Crystal record: Ni4ZnAs3 (P-6m2)

This crystal was built from Ni4AlAs3 (P-6m2) by replacing Al by Zn.

How was it computed?
Structure relaxed by r2SCAN in our DFT code. Also run on that structure: the hybrid HSE06 (our DFT code) and the hybrid HSE12s+SOC (our DFT code). Relaxed separately: PBEsol (our DFT code).

Computing times, on virtual CPUs of a shared AMD EPYC server
Method | k-points | One run
r2SCAN (our DFT code) | 12×12×4 | 74 s on 1 CPU
r2SCAN (GPAW) | 12×12×4 | not given
PBEsol (our DFT code) | 12×12×4 | 46 s on 1 CPU
SCAN+rVV10 (VASP) | 12×12×4 | not given
r2SCAN (our DFT code, second run) | 12×12×4 | 2.6 min on 2 CPUs
HSE06 (our DFT code) | 10×10×3 | 81 s on 6 CPUs
HSE12s+SOC (our DFT code) | 10×10×3 | 3.9 min on 16 CPUs
PBEsol+DMFT (w2dynamics) | 14×14×4 | not given
One run is the wall time to compute the 8-atom cell from scratch, at fixed geometry with those k-points, plus any analysis of its bands, orbitals and charges, which differs between methods. DMFT's k-points and times are for primitive cells, which can have fewer atoms, and one run covers its bands and all the iterations of its loop.

The properties listed below are for a state with no moment on Ni. HSE06 tends to make a metal's bands too wide and its moments too large, so a GGA is often nearer to measurement. HSE12s+SOC tends to make a metal's bands too wide and its moments too large, so a GGA is often nearer to measurement. HSE12s is a refit of the screened hybrid HSE06, with more exact exchange of half the range. The density of states is a broadened average over interpolated bands, and can be 20% or more from the value at the Fermi level itself.

What does the calculation predict?
Property | Method and value
Formation energy (eV/atom) | r2SCAN gives −0.226, PBEsol gives −0.251
Volume per atom (Å³) | r2SCAN gives 13.92, PBEsol gives 13.71
Bulk modulus (GPa) | PBEsol gives 151
Density of states at E_F (states/eV per atom) | r2SCAN gives 0.59, HSE06 gives 0.46, PBEsol gives 0.60, HSE12s+SOC gives 0.40
Shear modulus (GPa) | PBEsol gives 48
Debye temperature from elasticity (K) | PBEsol gives 342
Highest phonon at Γ (cm⁻¹) | PBEsol gives 315

It has no band gap in r2SCAN. It has none in HSE06 or HSE12s+SOC either. Dynamical mean-field theory (PBEsol+DMFT in w2dynamics; U = 8.5 eV and J = 0.93 eV on Ni d; a static U of 2 eV on As p) describes the paramagnet at 600 K. Such results depend on U and J, and some true Mott insulators stay metals. The paramagnet is a Fermi liquid. It has a mass enhancement of 1.3 and no large unscreened d moment.

What is known of its stability?
At 0 K, PBEsol finds an imaginary vibration in a supercell of 256 atoms, which may only come from too few k-points.

Where are the atoms?
The crystal is hexagonal (P-6m2). Its primitive cell in fractional coordinates:
a, b, c = 3.607, 3.607, 9.882 Å; α, β, γ = 90°, 90°, 120°
Zn 0.3333 0.6667 0
Ni 0 0 0.1304
Ni 0 0 0.8696
Ni 0 0 0.3764
Ni 0 0 0.6236
As 0.3333 0.6667 0.5
As 0.6667 0.3333 0.2383
As 0.6667 0.3333 0.7617